Computed properties of TiNbMnRu (F-43m)

The starting structure is a calculated one from the Alexandria database (agm001291357).

We optimised the atoms and lattice with plane-wave r2SCAN in our DFT code, keeping the symmetry. We then ran the hybrid HSE06 (our DFT code) on the result. For comparison we relaxed it with PBEsol (our DFT code) and the machine-learned potential PET-OMat-S.

Computing times, on virtual CPUs of a shared AMD EPYC server
Method | k-points | One run
r2SCAN (our DFT code) | 11×11×11 | 28 s on 1 CPU
r2SCAN (VASP) | 11×11×11 | not given
PBEsol (our DFT code) | 11×11×11 | 20 s on 1 CPU
OFR2 (VASP) | 11×11×11 | not given
r2SCAN+rVV10 (our DFT code) | 11×11×11 | 19 s on 1 CPU
HSE06 (our DFT code) | 10×10×10 | 70 s on 6 CPUs
HISS (our DFT code) | 10×10×10 | 38 s on 6 CPUs
PET-OMat-S | n/a | under 1 s on 1 CPU
PBEsol+DMFT (w2dynamics) | 10×10×10 | not given
One run is the wall time to compute the 4-atom cell from scratch, at fixed geometry with those k-points, plus any analysis of its bands, orbitals and charges, which differs between methods. DMFT's k-points and times are for primitive cells, which can have fewer atoms, and one run covers its bands and all the iterations of its loop.

The properties listed below are for a state with no moment on Mn. The formation energy's elemental references include antiferromagnetic fcc Mn. The Fermi velocity is from interpolated bands, which at times puts it 10 to 20% too low. HSE06 tends to make a metal's bands too wide and its moments too large, so a GGA is often nearer to measurement. The density of states is a broadened average over interpolated bands, and can be 20% or more from the value at the Fermi level itself.

The crystal is cubic (F-43m). Its primitive cell in extended XYZ format, in Å:
4
Lattice="0 3.0663 3.0663 3.0663 0 3.0663 3.0663 3.0663 0" pbc="T T T"
Ti 0 0 0
Mn 4.599 4.599 4.599
Nb 3.066 3.066 3.066
Ru 1.533 1.533 1.533

Property | r2SCAN | HSE06 | PBEsol | PET-OMat-S
Formation energy (eV/atom) | −0.361 | n/a | −0.401 | −0.384
Volume per atom (Å³) | 14.41 | n/a | 14.09 | 14.67
Bulk modulus (GPa) | n/a | n/a | 235 | 207
Density of states at E_F (states/eV per atom) | 0.30 | 0.23 | 0.33 | n/a
Shear modulus (GPa) | n/a | n/a | 102 | 96
Debye temperature from elasticity (K) | n/a | n/a | 471 | 459
Highest phonon at Γ (cm⁻¹) | n/a | n/a | 261 | 254
Mean Fermi velocity (10⁵ m/s) | 4.6 | 5.5 | 4.0 | n/a

It has no band gap in r2SCAN. It has none in HSE06 or HISS either. Dynamical mean-field theory (PBEsol+DMFT in w2dynamics; U = 6 eV and J = 0.76 eV on Mn d; U = 3 eV and J = 0.48 eV on Nb d; U = 4.7 eV and J = 0.62 eV on Ru d; U = 3.7 eV and J = 0.57 eV on Ti d) describes the paramagnet at 600 K. Such results depend on U and J. The paramagnet is a Fermi liquid. It has a mass enhancement of 1.2 and no large unscreened d moment.

At 0 K, PBEsol finds no imaginary vibration at the zone centre.